Relaxed structures: LiFeTiO4

In LiFeTiO4, every Ti atom was replaced by Sn or Hf. Each began in the structure of LiFeTiO4, and the atoms and the lattice relaxed within its symmetry.

LiFeSnO4 (C2), held on the lattice of LiFeTiO4, spin-polarized, relaxed in PBE (VASP):
{"group": "C2", "cell": {"a": 5.516, "b": 9.508, "c": 3.841, "beta": 134.12}, "sites": [["Fe", "2a", 0, 0.9955, 0], ["Li", "2a", 0, 0.4699, 0], ["O", "2a", 0, 0.2075, 0], ["O", "2a", 0, 0.7854, 0], ["O", "2b", 0, 0.5215, 0.5], ["O", "2b", 0, 0.9606, 0.5], ["Sn", "2b", 0, 0.7382, 0.5]]}
